Crystal record: Pb6HgZnSe8 (P2/m)

Pb6HgZnSe8 was built from Pb6CdZnSe8 (P2/m; itself made from Pb3CdSe4 by substitution) by replacing Cd by Hg.

Method
Structure relaxed by PBE in the program VASP. Also run on that structure: the hybrid PBE0@PBE (GPAW). Relaxed separately: the machine-learned potential MACE-MPA-0.

Computing times, on virtual CPUs of a shared server
Method | k-points | One run
PBE (VASP) | 3×6×2 | not given
PBE0@PBE (GPAW) | 2×3×1 | 3 min on 4 CPUs
MACE-MPA-0 | n/a | under 1 s on 1 CPU
One run is the wall time to compute the 16-atom cell from scratch, at fixed geometry with those k-points, plus any analysis of its bands, orbitals and charges, which differs between methods.

A machine-learned potential finds that this structure, once disturbed, distorts and gains at least 13 meV per atom. The PBE0@PBE k-mesh misses a band edge, which was reached by a step of 0.46 eV along the PBE bands. Spin-orbit coupling is left out of the properties listed below, though the crystal holds Hg and Pb.

Structure
data_Pb6HgZnSe8
_symmetry_space_group_name_H-M 'P2/m'
_symmetry_Int_Tables_number 10
_cell_length_a 7.611
_cell_length_b 4.43
_cell_length_c 14.426
_cell_angle_alpha 90
_cell_angle_beta 103.97
_cell_angle_gamma 90
loop_
_atom_site_label
_atom_site_fract_x
_atom_site_fract_y
_atom_site_fract_z
Zn1 0.5 0.5 0
Se1 0.272 0 0.3722
Se2 0.8042 0 0.1194
Se3 0.2253 0.5 0.6269
Se4 0.3276 0.5 0.116
Hg1 0 0 0
Pb1 0.5192 0 0.2434
Pb2 0 0 0.5
Pb3 0.0162 0.5 0.2431
Pb4 0.5 0.5 0.5

Stability
At 0 K, MACE-MPA-0 finds it unstable, with imaginary vibration at the zone centre (down to 51i cm⁻¹).

Properties
Method | Band gap (eV) | Formation energy (eV/atom) | Volume per atom (Å³) | Bulk modulus (GPa)
PBE | 0.77 | −0.475 | 29.50 | n/a
PBE0@PBE | 1.89 | n/a | n/a | n/a
MACE-MPA-0 | n/a | −0.486 | 30.17 | 25

In PBE the gap is direct; the valence edge is mainly Se p and Pb s. The tight-binding model GFN1-xTB disagrees on the bulk modulus, giving 81 GPa.